Relaxed structures: GaAlN2

Films of GaAlN2 with (010) faces were cut to different thicknesses. Each has the bulk's composition, and bare surfaces. Indices refer to the conventional cell of the ordered crystal (Pmc21). On the hexagonal axes of the simpler crystal in which Al and Ga aren't told apart, (010) is of the type {10-10}. The in-plane lattice was held at the bulk's, and all atoms relaxed.

The (010) surface of GaAlN2 (Pmc21), 5.4 Å film, relaxed in PBEsol (VASP):
8
Lattice="5.0969 0 0 0 3.1479 0 0 0 16.61" pbc="T T F"
N 0.639 0 6.556
Ga 2.434 0 6.823
Al 0.037 1.574 7.247
N 3.26 1.574 7.427
N 0.712 1.574 9.183
Al 2.586 1.574 9.363
Ga 4.983 0 9.787
N 3.188 0 10.054

The (010) surface of GaAlN2 (Pmc21), 10.9 Å film, relaxed in PBEsol (VASP):
16
Lattice="5.0969 0 0 0 3.1479 0 0 0 22.0506" pbc="T T F"
N 0.619 0 6.556
Ga 2.412 0 6.775
Al 0.047 1.574 7.317
N 3.248 1.574 7.427
N 0.669 1.574 9.173
Al 2.56 1.574 9.252
Ga 0.027 0 10.085
N 3.16 0 10.087
N 0.612 0 11.964
Ga 2.575 0 11.965
Al 0.012 1.574 12.798
N 3.218 1.574 12.878
N 0.699 1.574 14.624
Al 2.595 1.574 14.734
Ga 4.96 0 15.275
N 3.168 0 15.495

The (010) surface of GaAlN2 (Pmc21), 16.3 Å film, relaxed in PBEsol (VASP):
24
Lattice="5.0969 0 0 0 3.1479 0 0 0 27.4912" pbc="T T F"
N 0.614 0 6.553
Ga 2.407 0 6.771
Al 0.043 1.574 7.317
N 3.244 1.574 7.425
N 0.665 1.574 9.171
Al 2.555 1.574 9.248
Ga 0.027 0 10.092
N 3.157 0 10.086
Ga 2.56 0 11.949
N 0.604 0 11.965
Al 0.02 1.574 12.837
N 3.219 1.574 12.875
N 0.67 1.574 14.616
Al 2.568 1.574 14.654
Ga 0.011 0 15.542
N 3.152 0 15.526
N 0.608 0 17.405
Ga 2.575 0 17.399
Al 0.007 1.574 18.244
N 3.213 1.574 18.32
N 0.695 1.574 20.067
Al 2.592 1.574 20.175
Ga 4.956 0 20.72
N 3.163 0 20.938
